Relaxed structures: HfSSe

The amount of P in a sheet of HfSSe was varied, by putting it in place of one S atom in cells of 36, 21 and 12 atoms. In each cell the atoms and the in-plane lattice relaxed.

A sheet of HfSSe, relaxed in PBEsol (GPAW):
3
Lattice="3.5532 0 0 -1.7766 3.0771 0 0 0 16.2465" pbc="T T F"
S 0 2.051 6.504
Hf 0 0 8.008
Se 0 2.051 9.74

P substituting for S in a sheet of HfSSe, 8.33% P, spin-polarized, relaxed in PBEsol (GPAW):
36
Lattice="0 12.404 0 -10.7422 -6.202 0 0 0 16.2465" pbc="T T F"
S -5.349 -1.021 6.528
S -8.909 -0.947 6.479
S -7.161 2.067 6.517
S -3.677 2.061 6.479
S -8.898 5.088 6.479
S -5.393 5.181 6.528
S -1.833 5.255 6.479
S 0 8.244 6.528
S -7.065 8.263 6.479
S -3.581 8.269 6.517
S -1.844 11.29 6.479
P 0 2.067 6.907
Hf -8.712 -2.962 7.932
Hf -2.03 3.24 7.932
Hf 0 12.127 7.932
Hf -7.119 0.027 8.034
Hf -3.569 0.007 8.022
Hf -8.949 3.051 8.034
Hf -5.416 3.124 8.034
Hf -7.173 6.209 8.022
Hf -3.623 6.229 8.034
Hf 0 6.188 8.022
Hf -5.327 9.326 8.034
Hf -1.793 9.253 8.034
Se 0 2.067 9.274
Se -8.918 -1.011 9.741
Se -3.617 2.085 9.741
Se -8.949 5.128 9.741
Se -1.824 5.191 9.741
Se -7.125 8.287 9.741
Se -1.793 11.33 9.741
Se -5.33 -1.01 9.758
Se -7.161 2.067 9.776
Se -5.413 5.192 9.758
Se 0 8.221 9.758
Se -3.581 8.269 9.776

P substituting for S in a sheet of HfSSe, 14.3% P, spin-polarized, relaxed in PBEsol (GPAW):
21
Lattice="-1.7998 9.3521 0 -7.1992 -6.2347 0 0 0 16.2465" pbc="T T F"
S -1.864 -1.095 6.507
S -5.356 -0.962 6.483
S -7.154 2.002 6.483
S -3.688 2.078 6.483
S -5.319 5.168 6.507
S -1.816 5.279 6.507
P -7.199 -4.156 6.91
Hf -5.163 -2.978 7.924
Hf -2.039 3.252 7.924
Hf -1.797 9.078 7.924
Hf -7.189 -0.042 8.041
Hf -3.569 0.029 8.041
Hf -5.44 3.13 8.041
Hf -3.6 6.235 8.134
Se -7.199 -4.156 9.277
Se -5.349 -1.023 9.746
Se -7.211 2.026 9.746
Se -3.639 2.114 9.746
Se -1.795 -1.022 9.777
Se -5.417 5.191 9.777
Se -1.787 5.183 9.777
